Computed properties of Cr4Co2CAs (P-3m1)

Cr4Co2CAs was derived from Cr4Zn2CN (P-3m1) by replacing N by As, then replacing Zn by Co.

The geometry is from PBEsol (420 eV cutoff) under symmetry constraints. Values from the hybrid HSE06 and the machine-learned potential PET-OMat-S follow a separate relaxation.

Computing times, on virtual CPUs of a shared AMD EPYC server
Method | k-points | One run
PBEsol | 15×15×3 | 45 s on 1 CPU
r2SCAN | 15×15×3 | 36 s on 1 CPU
HSE06 | 12×12×3 | 43 s on 6 CPUs
HISS | 12×12×3 | 55 s on 6 CPUs
PET-OMat-S | n/a | under 1 s on 1 CPU
PBEsol+DMFT (w2dynamics) | 16×16×4 | not given
One run is the wall time to compute the 8-atom cell from scratch, at fixed geometry with those k-points, plus any analysis of its bands, orbitals and charges, which differs between methods. DMFT's k-points and times are for primitive cells, which can have fewer atoms, and one run covers its bands and all the iterations of its loop.

The properties listed below are for a state with no moment on Co or Cr. The formation energy's elemental references include diamond-cubic C. HSE06 tends to make a metal's bands too wide and its moments too large, so a GGA is often nearer to measurement. The density of states is a broadened average over interpolated bands, and can be 20% or more from the value at the Fermi level itself.

Property | Method and value
Formation energy (eV/atom) | PBEsol gives 0.159, PET-OMat-S gives 0.191
Volume per atom (Å³) | PBEsol gives 10.83, HSE06 gives 10.74, PET-OMat-S gives 11.25
Bulk modulus (GPa) | PBEsol gives 232, PET-OMat-S gives 195
Density of states at E_F (states/eV per atom) | PBEsol gives 1.08, HSE06 gives 0.62

It has no band gap in PBEsol, and the states at the Fermi level are mainly Cr d and Co d. It has none in HSE06 or HISS either. r2SCAN in a DFT program disagrees on the formation energy, giving 0.435 eV/atom. Dynamical mean-field theory (PBEsol+DMFT in w2dynamics; U = 7.3 eV and J = 0.88 eV on Co d; U = 4.5 eV and J = 0.7 eV on Cr d; a static U of 2 eV on As p) describes the paramagnet at 600 K. Such results depend on U and J, and some true Mott insulators stay metals. The paramagnet is a Fermi liquid. It has a mass enhancement of 1.5 and no large unscreened d moment.

At 0 K, PBEsol finds no imaginary vibration at the zone centre. In PBEsol it is unstable against its elements.

The crystal is trigonal (P-3m1). Its primitive cell in JSON:
{"lattice_angstrom": [[2.6822, 0.0, 0.0], [-1.3411, 2.3228, 0.0], [0.0, 0.0, 13.9054]], "species": ["C", "As", "Cr", "Cr", "Cr", "Cr", "Co", "Co"], "fractional": [[0.0, 0.0, 0.0], [0.0, 0.0, 0.5], [0.3333, 0.6667, 0.0803], [0.6667, 0.3333, 0.9197], [0.3333, 0.6667, 0.3541], [0.6667, 0.3333, 0.6459], [0.3333, 0.6667, 0.7768], [0.6667, 0.3333, 0.2232]]}